Relaxed structures: Sb4Se3Te3

One point defect at a time was put into Sb4Se3Te3: Se vacancy (3-fold site); Sb vacancy (next to 2 Se and 4 Te). The perfect cell has 30 atoms. Its lattice was held, and the atoms relaxed.

Sb4Se3Te3 (P-1), relaxed in PBEsol (VASP):
{"group": "P-1", "cell": {"a": 4.139, "b": 7.121, "c": 10.228, "alpha": 95.55, "beta": 101.67, "gamma": 90.0}, "sites": [["Sb", "2i", 0.0983, 0.6946, 0.1972], ["Sb", "2i", 0.4073, 0.8136, 0.813], ["Se", "1a", 0, 0, 0], ["Se", "2i", 0.1672, 0.3777, 0.3358], ["Te", "1e", 0.5, 0.5, 0], ["Te", "2i", 0.3115, 0.1201, 0.6229]]}

A neutral Se vacancy (3-fold site) in Sb4Se3Te3 (P-1), 30-atom cell, relaxed in PBEsol (VASP):
29
Lattice="0.7588 -4.1385 -7.0808 10.0164 2.0693 0.0791 -0.7588 -8.277 7.0808" pbc="T T T"
Se 10.759 -2.067 -6.96
Sb 8.536 -2.047 -4.812
Te 0.393 -6.155 -3.5
Te 0.386 -2.067 -3.46
Se 6.961 -6.225 -2.62
Sb 2.509 -4.035 -2.629
Se 6.926 -2.04 -2.593
Sb 2.232 -8.253 -2.133
Sb 8.269 -4.269 -1.254
Sb 8.205 0.022 -1.252
Sb 8.282 -8.324 -1.226
Te 3.841 -6.115 -0.896
Te 3.818 -2.131 -0.857
Te 3.844 -10.318 -0.72
Se 0.032 -4.087 -0.013
Se 9.983 -6.216 0.095
Te 6.148 -8.241 0.896
Te 6.195 -4.138 0.941
Te 6.146 -0.002 0.936
Sb 1.566 -2.248 1.224
Sb 1.721 -6.238 1.312
Sb 1.755 -10.403 1.497
Sb 7.895 -2.042 2.226
Sb 7.824 -6.2 2.254
Se 3.045 -8.279 2.723
Se 3.031 -4.167 2.671
Te -0.362 -6.203 3.549
Se 6.138 -6.18 4.476
Sb 1.451 -8.249 4.999

A neutral Sb vacancy (next to 2 Se and 4 Te) in Sb4Se3Te3 (P-1), 30-atom cell, relaxed in PBEsol (VASP):
29
Lattice="0.7588 -4.1385 -7.0808 10.0164 2.0693 0.0791 -0.7588 -8.277 7.0808" pbc="T T T"
Se 3.914 -4.178 -4.364
Te 10.379 -3.953 -3.495
Te 10.342 -0.224 -3.519
Se 6.99 -6.118 -2.574
Se 6.975 -2.076 -2.493
Sb 2.099 -8.232 -2.223
Sb 2.374 -4.109 -2.144
Sb 8.302 -8.29 -1.201
Sb 8.272 -3.994 -1.23
Sb 8.201 -0.074 -1.188
Te 3.748 -10.39 -0.931
Te 3.953 -6.298 -0.795
Te 3.94 -1.986 -0.785
Se 0.031 -8.394 0.007
Se 0.006 -4.066 0.039
Te 6.122 -8.337 0.8
Te 6.182 0.136 0.933
Te 6.192 -4.114 0.979
Sb 1.681 -10.359 1.284
Sb 1.756 -2.051 1.328
Sb 1.8 -6.243 1.352
Sb 7.676 -6.344 2.266
Sb 7.798 -1.904 2.258
Se 3.074 -8.238 2.654
Se 3.082 -4.166 2.692
Te 9.634 -4.164 3.563
Se 6.121 -6.278 4.474
Sb 1.286 -8.365 4.879
Se -0.622 -8.247 7.013
